Relaxed structures: NbMo

The crystal structure of NbMo was changed from P2/m to Cmmm, CsCl type or CuPt type. The composition was held, and the atoms and the lattice relaxed within each structure's symmetry.

NbMo (P2/m), relaxed in r2SCAN (VASP):
{"group": "P2/m", "cell": {"a": 2.819, "b": 4.533, "c": 7.849, "beta": 90.28}, "sites": [["Mo", "1e", 0.5, 0.5, 0], ["Mo", "2m", 0.164, 0, 0.1594], ["Nb", "1g", 0.5, 0, 0.5], ["Nb", "2n", 0.1663, 0.5, 0.675]]}

NbMo (P2/m), relaxed in PBE+D2 (Quantum ESPRESSO):
{"group": "P2/m", "cell": {"a": 2.832, "b": 4.54, "c": 7.86, "beta": 90.18}, "sites": [["Mo", "1e", 0.5, 0.5, 0], ["Mo", "2m", 0.1621, 0, 0.1592], ["Nb", "1g", 0.5, 0, 0.5], ["Nb", "2n", 0.169, 0.5, 0.6751]]}

NbMo (P2/m), relaxed in PBE (CP2K):
{"group": "P2/m", "cell": {"a": 2.823, "b": 4.564, "c": 7.903, "beta": 90.22}, "sites": [["Mo", "1e", 0.5, 0.5, 0], ["Mo", "2m", 0.1636, 0, 0.1594], ["Nb", "1g", 0.5, 0, 0.5], ["Nb", "2n", 0.1672, 0.5, 0.675]]}

NbMo (Cmmm), relaxed in PBE+D2 (Quantum ESPRESSO):
{"group": "Cmmm", "cell": {"a": 3.228, "b": 4.617, "c": 4.509}, "sites": [["Mo", "2a", 0, 0, 0], ["Nb", "2c", 0, 0.5, 0.5]]}

NbMo (Cmmm), relaxed in PBE (CP2K):
{"group": "Cmmm", "cell": {"a": 3.237, "b": 4.605, "c": 4.542}, "sites": [["Mo", "2a", 0, 0, 0], ["Nb", "2c", 0, 0.5, 0.5]]}

NbMo (Pm-3m), relaxed in PBE+D2 (Quantum ESPRESSO):
{"group": "Pm-3m", "cell": {"a": 3.228}, "sites": [["Mo", "1b", 0.5, 0.5, 0.5], ["Nb", "1a", 0, 0, 0]]}

NbMo (R-3m), unstable to distortion according to a learned potential, relaxed in PBE+D2 (Quantum ESPRESSO):
{"group": "R-3m", "cell": {"a": 3.136, "c": 12.142}, "sites": [["Mo", "3b", 0, 0, 0.5], ["Nb", "3a", 0, 0, 0]]}

NbMo (R-3m), unstable to distortion according to a learned potential, relaxed in PBE (CP2K):
{"group": "R-3m", "cell": {"a": 3.118, "c": 12.451}, "sites": [["Mo", "3b", 0, 0, 0.5], ["Nb", "3a", 0, 0, 0]]}
